Trigonal RbRhTe2 from first principles

RbRhTe2 was modelled from RbRhS2 (R3m) by replacing S by Te.

Structure relaxed by r2SCAN in the program VASP. Also run on that structure: the hybrid HSE06 (VASP).

Computing times, on virtual CPUs of a shared Intel Xeon server
Method | k-points | One run
r2SCAN (VASP) | 10×10×10 | 4.1 min on 1 CPU
SCAN (VASP) | 10×10×10 | 2.6 min on 2 CPUs
MS1 (VASP) | 10×10×10 | 4.6 min on 1 CPU
HSE06 (VASP) | 6×6×6 | 6.1 min on 16 CPUs
RPA@r2SCAN (VASP) | n/a | 36 min on 16 CPUs
One run is the wall time to compute the 4-atom cell from scratch, at fixed geometry with those k-points, plus any analysis of its bands, orbitals and charges, which differs between methods. The RPA's time for a cell covers about twenty starts of its program, on the primitive cell and several k-meshes, which count as one run.

Spin-orbit coupling is left out of the gap, though the crystal holds Te. A mobility here is the drift mobility that phonons alone allow, with no impurities, defects or alloy disorder; a Hall mobility can be 0.6 to 2 times that. It is from the Boltzmann equation at the r2SCAN geometry, with bands fitted to a separate HSE06 run and spin–orbit coupling added. The phonons and couplings are PBEsol's, as the program for them takes no meta-GGA. The phonons are adjusted to match the speeds of sound and zone-centre vibrations of r2SCAN (VASP), and PBEsol's permittivity is lowered by a rule tuned to measured ones. In tests with r2SCAN the mobility was 0.7 to 1.2 times the highest measured one for the purest crystals (Si, Ge, GaAs and InP). Across 33 crystals this ratio was typically 1.3, as it was with PBEsol, and between 0.8 and 5 in four cases out of five. A change of under about 10% can be numerical.

data_RbRhTe2
_symmetry_space_group_name_H-M 'R3m'
_symmetry_Int_Tables_number 160
_cell_length_a 4.121
_cell_length_b 4.121
_cell_length_c 24.145
_cell_angle_alpha 90
_cell_angle_beta 90
_cell_angle_gamma 120
loop_
_atom_site_label
_atom_site_fract_x
_atom_site_fract_y
_atom_site_fract_z
Te1 0 0 0.4441
Te2 0 0 0.2176
Rb1 0 0 0.9986
Rh1 0 0 0.8307

Property | Method and value
Band gap (eV) | r2SCAN gives 0.78, HSE06 gives 1.06
Formation energy (eV/atom) | r2SCAN gives −0.728
Volume per atom (Å³) | r2SCAN gives 29.59
Electron mobility at 300 K (mean over directions), in cm²/(V s) | r2SCAN gives 512

In r2SCAN the gap is indirect; the valence edge is mainly Te p; the conduction edge is mainly Rh d. Local-orbital vdW-DF2 in the program SIESTA disagrees on the volume per atom, giving 33.26 Å³. PBEsol in the program Quantum ESPRESSO disagrees on the band gap, giving 0.45 eV. The hybrid DD-r2SCANH in the program VASP has no result, as it needs a permittivity, and no sound one was reached.

At 0 K, r2SCAN finds no imaginary vibration at the zone centre. The RPA's numerical error is about 5 meV per atom in a crystal with a clear gap and 15 in one without, or at times three times that, so it doesn't resolve smaller differences. In RPA@r2SCAN (VASP), at the r2SCAN geometry, this crystal's formation energy from the elements is −0.702 eV/atom.